Computed properties of MgCdHfGeO6 (R3)

MgCdHfGeO6 was derived from Zn2SnGeO6 (R3; itself made from ZnSnO3 by substitution) by replacing Zn by Mg, then replacing 50% of the Mg by Cd in an ordered pattern, then replacing Sn by Hf.

VASP relaxed the cell in r2SCAN, with PBE PAW potentials (O, Mg, Ge_d, Cd, Hf_pv), a 520 eV cutoff, Gaussian smearing of 0.02 eV. That geometry also served for the hybrid PBE0@PBE (GPAW). A copy was also relaxed with PBEsol (VASP).

Computing times, on virtual CPUs of a shared server
Method | k-points | One run
r2SCAN (VASP) | 6×6×6 | not given
r2SCAN (GPAW) | 6×6×6 | 5.8 min on 8 CPUs
PBEsol (VASP) | 6×6×6 | not given
TASK (GPAW) | 6×6×6 | 3.7 min on 4 CPUs
PBE0@PBE (GPAW) | 3×3×3 | 1.9 min on 2 CPUs
One run is the wall time to compute the 10-atom cell from scratch, at fixed geometry with those k-points, plus any analysis of its bands, orbitals and charges, which differs between methods.

The crystal is trigonal (R3). Its primitive cell in POSCAR format:
MgCdHfGeO6
1.0
2.6159 -1.5103 -4.6501
-2.6159 -1.5103 -4.6501
0 3.0206 -4.6501
O Cd Mg Ge Hf
6 1 1 1 1
Direct
0.8262 0.2303 0.644
0.644 0.8262 0.2303
0.2303 0.644 0.8262
0.1288 0.7224 0.3837
0.7224 0.3837 0.1288
0.3837 0.1288 0.7224
0.2667 0.2667 0.2667
0.7947 0.7947 0.7947
0.4954 0.4954 0.4954
0.005 0.005 0.005

Hf has 6 O at 2.02 to 2.15 Å; Mg has 6 O at 2.07 to 2.15 Å; Cd has 6 O at 2.19 to 2.55 Å.

Property | r2SCAN | PBE0@PBE | PBEsol
Band gap (eV) | 3.69 | 5.45 | 2.99
Formation energy (eV/atom) | −2.570 | n/a | −2.397
Volume per atom (Å³) | 11.02 | n/a | 11.02
Harmonic-mean electron mass (m_e) | 0.352 | n/a | 0.326
Harmonic-mean hole mass (m_e) | 2.01 | n/a | 2.05

In r2SCAN the gap is nearly direct; the valence edge is mainly O p; the conduction edge is mainly Cd s and O s.

At 0 K, the machine-learned potential SevenNet-0 finds no imaginary vibration in a supercell of 80 atoms.